Relaxed structures: SnGeSi4

In SnGeSi4, one Si atom in 16 (site 4 of 8) was replaced by B, P or Ga. All runs used one cell of 24 atoms, in which the atoms and the lattice relaxed.

SnGeSi4 (Pm), relaxed in r2SCAN:
{"group": "Pm", "cell": {"a": 6.928, "b": 4.001, "c": 9.857, "beta": 90.0}, "sites": [["Ge", "1a", 0.6673, 0, 0.8256], ["Ge", "1b", 0.4997, 0.5, 0.2673], ["Si", "1a", 0.0003, 0, 0.2698], ["Si", "1a", 0.0006, 0, 0.5078], ["Si", "1a", 0.3288, 0, 0.8997], ["Si", "1a", 0.6671, 0, 0.5812], ["Si", "1b", 0.1661, 0.5, 0.8239], ["Si", "1b", 0.1662, 0.5, 0.5837], ["Si", "1b", 0.4994, 0.5, 0.5091], ["Si", "1b", 0.8379, 0.5, 0.9028], ["Sn", "1a", 0.3289, 0, 0.1629], ["Sn", "1b", 0.8378, 0.5, 0.1661]]}

SnGeSi4 (Pm), relaxed in PBEsol:
{"group": "Pm", "cell": {"a": 6.912, "b": 3.987, "c": 9.836, "beta": 90.01}, "sites": [["Ge", "1a", 0.6674, 0, 0.8258], ["Ge", "1b", 0.4999, 0.5, 0.2677], ["Si", "1a", 0.0005, 0, 0.2706], ["Si", "1a", 0.0006, 0, 0.5087], ["Si", "1a", 0.3284, 0, 0.8989], ["Si", "1a", 0.6669, 0, 0.581], ["Si", "1b", 0.1659, 0.5, 0.8239], ["Si", "1b", 0.1663, 0.5, 0.5838], ["Si", "1b", 0.4991, 0.5, 0.5098], ["Si", "1b", 0.8385, 0.5, 0.9026], ["Sn", "1a", 0.3284, 0, 0.1617], ["Sn", "1b", 0.8382, 0.5, 0.1655]]}

SnGeSi4 (Pm), relaxed in r2SCAN+rVV10:
{"group": "Pm", "cell": {"a": 6.913, "b": 3.99, "c": 9.834, "beta": 90.02}, "sites": [["Ge", "1a", 0.6672, 0, 0.1743], ["Ge", "1b", 0.4998, 0.5, 0.7326], ["Si", "1a", 0.0003, 0, 0.7302], ["Si", "1a", 0.0006, 0, 0.4921], ["Si", "1a", 0.3288, 0, 0.1003], ["Si", "1a", 0.6671, 0, 0.4188], ["Si", "1b", 0.1661, 0.5, 0.176], ["Si", "1b", 0.1662, 0.5, 0.4163], ["Si", "1b", 0.4994, 0.5, 0.4909], ["Si", "1b", 0.8378, 0.5, 0.0972], ["Sn", "1a", 0.329, 0, 0.8373], ["Sn", "1b", 0.8377, 0.5, 0.8341]]}

B substituting for Si (site 4 of 8) in SnGeSi4 (Pm), 1 in 16, relaxed in r2SCAN:
24
Lattice="-6.7979 -3.9208 0.0019 6.7979 -3.9208 -0.0019 -0.0029 -3.9208 9.8513" pbc="T T T"
Si -1.089 -5.861 0.993
B -4.586 -3.921 1.041
Si 2.211 -3.921 1.02
Si -1.089 -1.98 0.993
Si 1.226 -6.057 1.661
Ge -2.461 -3.921 1.665
Ge 4.534 -3.921 1.689
Si 1.226 -1.785 1.661
Si -5.656 -5.863 4.027
Si 1.142 -5.9 4.025
Si -2.261 -7.842 4.093
Si -2.28 -3.921 4.095
Si 0.011 -7.842 4.831
Si -3.413 -5.891 4.839
Si 3.385 -5.871 4.837
Si 0.024 -3.921 4.781
Si 0.069 -3.921 7.143
Si 0.003 -7.842 7.16
Ge -3.438 -5.957 7.215
Ge 3.36 -5.805 7.213
Sn -1.104 -9.822 8.261
Sn 2.253 -7.842 8.297
Sn -1.104 -5.861 8.261
Sn -4.594 -7.842 8.567

B substituting for Si (site 4 of 8) in SnGeSi4 (Pm), 1 in 16, relaxed in PBEsol:
24
Lattice="-6.7738 -3.9071 0.0025 6.7738 -3.9071 -0.0025 -0.0038 -3.9071 9.8344" pbc="T T T"
Si -1.081 -5.837 0.996
B -4.567 -3.907 1.042
Si 2.194 -3.907 1.026
Si -1.081 -1.978 0.996
Si 1.227 -6.045 1.654
Ge -2.462 -3.907 1.66
Ge 4.517 -3.907 1.68
Si 1.227 -1.769 1.654
Si 1.137 -5.881 4.012
Si -5.637 -5.841 4.014
Si -2.252 -7.814 4.082
Si -2.273 -3.907 4.089
Si 0.011 -7.814 4.821
Si -3.403 -5.873 4.828
Si 3.371 -5.849 4.826
Si 0.025 -3.907 4.762
Si 0.001 -7.814 7.147
Si 0.078 -3.907 7.122
Ge -3.43 -5.946 7.204
Ge 3.344 -5.775 7.201
Sn -1.098 -9.793 8.252
Sn 2.246 -7.814 8.29
Sn -1.098 -5.836 8.252
Sn -4.585 -7.814 8.571

B substituting for Si (site 4 of 8) in SnGeSi4 (Pm), 1 in 16, relaxed in r2SCAN+rVV10:
24
Lattice="-6.7796 -3.9103 0.0023 6.7796 -3.9103 -0.0023 -0.0034 -3.9103 9.8312" pbc="T T T"
Si -1.086 -5.844 0.992
B -4.573 -3.91 1.039
Si 2.203 -3.91 1.019
Si -1.086 -1.976 0.992
Si 1.224 -6.042 1.656
Ge -2.456 -3.91 1.661
Ge 4.522 -3.91 1.684
Si 1.224 -1.779 1.656
Si 1.139 -5.884 4.015
Si -5.641 -5.847 4.018
Si -2.255 -7.821 4.083
Si -2.275 -3.91 4.086
Si 0.011 -7.821 4.821
Si -3.404 -5.876 4.829
Si 3.375 -5.855 4.827
Si 0.023 -3.91 4.769
Si 0.005 -7.821 7.146
Si 0.069 -3.91 7.127
Ge -3.43 -5.944 7.201
Ge 3.35 -5.786 7.198
Sn -1.102 -9.796 8.246
Sn -1.102 -5.845 8.246
Sn 2.251 -7.821 8.282
Sn -4.584 -7.821 8.553

P substituting for Si (site 4 of 8) in SnGeSi4 (Pm), 1 in 16, relaxed in r2SCAN:
24
Lattice="-6.9488 -4.0073 -0.0078 6.9488 -4.0073 0.0078 0.0112 -4.0073 9.7759" pbc="T T T"
Si -1.111 -6.026 0.949
Si -1.111 -1.988 0.949
P -4.693 -4.007 1.011
Si 2.278 -4.007 0.995
Si 1.143 -6.004 1.706
Ge -2.252 -4.007 1.707
Ge 4.634 -4.007 1.698
Si 1.143 -2.011 1.706
Si -2.313 -8.015 4.092
Si -5.781 -6.003 4.056
Si 1.168 -6.019 4.064
Si -2.315 -4.007 4.12
Si 0.008 -8.015 4.784
Si -3.478 -6.022 4.798
Si 3.47 -6 4.806
Si 0.021 -4.007 4.771
Si 0.011 -8.015 7.121
Si 0.002 -4.007 7.131
Ge -3.467 -6.004 7.187
Ge 3.482 -6.017 7.195
Sn -1.111 -10.012 8.144
Sn -1.111 -6.017 8.144
Sn -4.668 -8.015 8.19
Sn 2.277 -8.015 8.194

P substituting for Si (site 4 of 8) in SnGeSi4 (Pm), 1 in 16, relaxed in PBEsol:
24
Lattice="-6.9307 -3.9972 -0.0075 6.9307 -3.9972 0.0075 0.0108 -3.9972 9.7472" pbc="T T T"
Si -1.107 -6.013 0.947
Si -1.107 -1.981 0.947
P -4.676 -3.997 1.013
Si 2.271 -3.997 0.999
Si 1.143 -5.994 1.702
Ge -2.254 -3.997 1.702
Ge 4.621 -3.997 1.692
Si 1.143 -2.001 1.702
Si -5.765 -5.985 4.046
Si -2.307 -7.994 4.084
Si 1.166 -6.006 4.053
Si -2.313 -3.997 4.115
Si 0.022 -3.997 4.742
Si 0.007 -7.994 4.762
Si -3.47 -6.008 4.781
Si 3.461 -5.984 4.788
Si 0.011 -7.994 7.094
Si 0.001 -3.997 7.098
Ge -3.458 -5.988 7.167
Ge 3.473 -6.003 7.175
Sn -1.105 -9.987 8.122
Sn -1.105 -6.002 8.122
Sn -4.66 -7.994 8.172
Sn 2.266 -7.994 8.178

P substituting for Si (site 4 of 8) in SnGeSi4 (Pm), 1 in 16, relaxed in r2SCAN+rVV10:
24
Lattice="-6.9269 -3.9982 -0.0082 6.9269 -3.9982 0.0082 0.0117 -3.9982 9.7503" pbc="T T T"
Si -1.109 -6.013 0.947
Si -1.109 -1.983 0.947
P -4.675 -3.998 1.009
Si 2.272 -3.998 0.991
Si 1.142 -5.991 1.701
Ge -2.248 -3.998 1.703
Ge 4.619 -3.998 1.693
Si 1.142 -2.005 1.701
Si -5.763 -5.989 4.046
Si -2.306 -7.996 4.081
Si 1.164 -6.006 4.054
Si -2.31 -3.998 4.112
Si 0.008 -7.996 4.77
Si -3.467 -6.009 4.784
Si 3.46 -5.986 4.793
Si 0.021 -3.998 4.755
Si 0.011 -7.996 7.101
Si 0.001 -3.998 7.11
Ge -3.456 -5.992 7.168
Ge 3.471 -6.003 7.176
Sn -1.107 -9.989 8.125
Sn -1.107 -6.004 8.125
Sn -4.653 -7.996 8.171
Sn 2.272 -7.996 8.173

Ga substituting for Si (site 4 of 8) in SnGeSi4 (Pm), 1 in 16, relaxed in r2SCAN:
24
Lattice="-6.8983 -3.9837 0.0007 6.8983 -3.9837 -0.0007 -0.001 -3.9837 9.9585" pbc="T T T"
Si -1.108 -5.948 1.003
Si 2.25 -3.984 1.03
Si -1.108 -2.019 1.003
Ga -4.644 -3.984 1.053
Ge -2.302 -3.984 1.728
Ge 4.61 -3.984 1.725
Si 1.141 -5.962 1.762
Si 1.141 -2.006 1.762
Si -2.294 -7.967 4.144
Si -5.763 -5.994 4.128
Si 1.135 -5.957 4.128
Si -2.276 -3.984 4.127
Si 0.01 -7.967 4.884
Si -3.45 -5.965 4.852
Si 3.448 -5.986 4.851
Si -0.006 -3.984 4.918
Si 0.003 -7.967 7.239
Ge -3.453 -5.993 7.236
Ge 3.445 -5.958 7.236
Si 0.008 -3.984 7.247
Sn -1.119 -9.96 8.354
Sn -4.635 -7.967 8.408
Sn 2.278 -7.967 8.375
Sn -1.119 -5.975 8.354

Ga substituting for Si (site 4 of 8) in SnGeSi4 (Pm), 1 in 16, relaxed in PBEsol:
24
Lattice="-6.8782 -3.9727 0.0006 6.8782 -3.9727 -0.0006 -0.0008 -3.9727 9.9401" pbc="T T T"
Si -1.104 -5.931 1.001
Si 2.242 -3.973 1.029
Si -1.104 -2.014 1.001
Ga -4.633 -3.973 1.061
Ge -2.297 -3.973 1.722
Ge 4.597 -3.973 1.718
Si 1.138 -5.944 1.758
Si 1.138 -2.001 1.758
Si -2.287 -7.945 4.135
Si -5.748 -5.979 4.121
Si 1.131 -5.939 4.12
Si -2.267 -3.973 4.119
Si 3.437 -5.97 4.836
Si -3.441 -5.948 4.836
Si 0.01 -7.945 4.869
Si -0.005 -3.973 4.909
Si 0.002 -7.945 7.221
Ge -3.444 -5.978 7.221
Ge 3.434 -5.94 7.22
Si 0.013 -3.973 7.233
Sn -1.114 -9.933 8.343
Sn -1.114 -5.958 8.343
Sn -4.62 -7.945 8.405
Sn 2.27 -7.945 8.364

Ga substituting for Si (site 4 of 8) in SnGeSi4 (Pm), 1 in 16, relaxed in r2SCAN+rVV10:
24
Lattice="-6.879 -3.9727 0.0008 6.879 -3.9727 -0.0008 -0.0011 -3.9727 9.9365" pbc="T T T"
Si -1.106 -5.932 1
Si 2.244 -3.973 1.026
Si -1.106 -2.013 1
Ga -4.63 -3.973 1.051
Ge -2.296 -3.973 1.724
Ge 4.596 -3.973 1.719
Si 1.138 -5.946 1.757
Si 1.138 -2 1.757
Si -2.288 -7.945 4.134
Si -5.747 -5.978 4.119
Si 1.132 -5.94 4.118
Si -2.27 -3.973 4.118
Si 3.438 -5.97 4.84
Si -3.441 -5.949 4.841
Si 0.009 -7.945 4.872
Si -0.006 -3.973 4.908
Si 0 -7.945 7.222
Ge -3.443 -5.974 7.22
Ge 3.436 -5.944 7.219
Si 0.012 -3.973 7.232
Sn -1.117 -9.934 8.338
Sn -1.117 -5.957 8.338
Sn -4.617 -7.945 8.393
Sn 2.27 -7.945 8.358
